Relaxed structures: LaRu2Si2

Films of LaRu2Si2 with (100) faces were cut to different thicknesses. Each has the bulk's composition, and bare surfaces. The in-plane lattice was held at the bulk's, and all atoms relaxed.

The (100) surface of LaRu2Si2 (I4/mmm), 4.2 Å film, relaxed in PBEsol (GPAW):
10
Lattice="4.2015 0 0 0 9.8639 0 0 0 15.0995" pbc="T T F"
Si 2.101 1.327 6.481
Si 2.101 8.537 6.481
Ru 0 2.35 6.609
Ru 0 7.514 6.609
La 2.101 4.932 6.718
La 0 0 8.382
Ru 2.101 2.582 8.491
Ru 2.101 7.282 8.491
Si 0 3.605 8.619
Si 0 6.259 8.619

The (100) surface of LaRu2Si2 (I4/mmm), 6.3 Å film, relaxed in PBEsol (GPAW):
15
Lattice="4.2015 0 0 0 9.8639 0 0 0 17.199" pbc="T T F"
Si 2.101 1.364 6.526
La 2.101 4.932 6.484
Si 2.101 8.5 6.526
Ru 0 2.496 6.595
Ru 0 7.368 6.595
La 0 0 8.599
Ru 2.101 2.532 8.599
Si 0 3.68 8.599
Si 0 6.184 8.599
Ru 2.101 7.332 8.599
Ru 0 2.496 10.604
Ru 0 7.368 10.604
Si 2.101 1.364 10.673
La 2.101 4.932 10.715
Si 2.101 8.5 10.673

The (100) surface of LaRu2Si2 (I4/mmm), 8.4 Å film, relaxed in PBEsol (GPAW):
20
Lattice="4.2015 0 0 0 9.8639 0 0 0 19.2985" pbc="T T F"
Si 2.101 1.523 6.494
La 2.101 4.932 6.453
Si 2.101 8.341 6.494
Ru 0 2.641 6.609
Ru 0 7.223 6.609
La 0 0 8.392
Ru 2.101 2.556 8.63
Ru 2.101 7.308 8.63
Si 0 3.682 8.711
Si 0 6.182 8.711
Si 2.101 1.25 10.588
Si 2.101 8.614 10.588
Ru 0 2.376 10.669
Ru 0 7.488 10.669
La 2.101 4.932 10.907
Ru 2.101 2.291 12.689
Ru 2.101 7.573 12.689
La 0 0 12.845
Si 0 3.409 12.805
Si 0 6.455 12.805
